Monoclinic VPt2Ni from first principles

The starting structure is that of NbPt3 (P21/m), with Nb replaced by V, and the Pt on one of its sites replaced by Ni.

VASP relaxed the atoms and the lattice in PBE, with PBE PAW potentials (V_pv, Ni_pv, Pt), a 520 eV cutoff, Gaussian smearing of 0.1 eV and 6×5×3 k-points along the computed cell's own vectors. The spins are collinear and spin–orbit coupling is left out, so no moment has an orbital part. An atom's moment is the part within a sphere round it, so the atoms' moments needn't add up to the cell's. In a test, a search of spin orders like the one below ended with antiparallel spins for three in four known antiferromagnets, and with parallel ones for seven in eight ferromagnets.

Computing times, on virtual CPUs of a shared Intel Xeon server
Method | k-points | Work | Runs | Total CPU time
PBE (VASP) | 6×5×3 | 1 cell of 16 atoms, relaxed | 5 | 3.8 h
A total includes any relaxation, mostly from another method's geometry, and further runs for band edges, spin states, other properties or references, whose cells and meshes can differ.

The PBE formation energy is against the pure elements, each relaxed by the same method, and has no fitted corrections. In a test on known compounds, such values lay typically 0.05 eV per atom from measured enthalpies, and over 0.18 in one case of ten. It doesn't show whether the crystal is stable against other compounds.

The crystal is monoclinic, P21/m (No. 11), with a = 4.698 Å, b = 5.395 Å, c = 8.878 Å, β = 100.7°. These and the sites are of the conventional cell, and the computed one has 16 atoms.

Element | Site | Position | Spin moment in PBE (μB)
V | 2e | 0.6200, 1/4, 0.3770 | 0.01
V | 2e | 0.2210, 3/4, 0.1197 | 0.01
Ni | 4f | 0.6982, 0.0082, 0.1193 | 0.00
Pt | 2e | 0.2077, 1/4, 0.1123 | 0.00
Pt | 2e | 0.3898, 1/4, 0.6360 | 0.00
Pt | 4f | 0.1146, 0.0019, 0.3664 | 0.00

Property | Method and value
Net spin moment of the 16-atom cell | PBE gives 0.04 μB
Formation energy | PBE gives −0.387 eV/atom
Volume | PBE gives 13.82 Å³ per atom

In PBE the state given has no atom with a moment of 0.1 μB or more, and no gap or one of under 0.1 eV. Its spins started with sizes of 2.5 μB on V and 1.5 μB on Ni. The crystal was first relaxed from a start with parallel spins, and two other patterns of signs were then tried at that geometry. The first state is the one given. The nearest other had antiparallel spins that cancel, and lay within 1 meV per atom of Ni or V of it, above or below. So small a difference leaves the true order open. The relaxation kept the symmetry of the atoms and their starting spins. Any distortions of under 0.02 Å were then averaged out.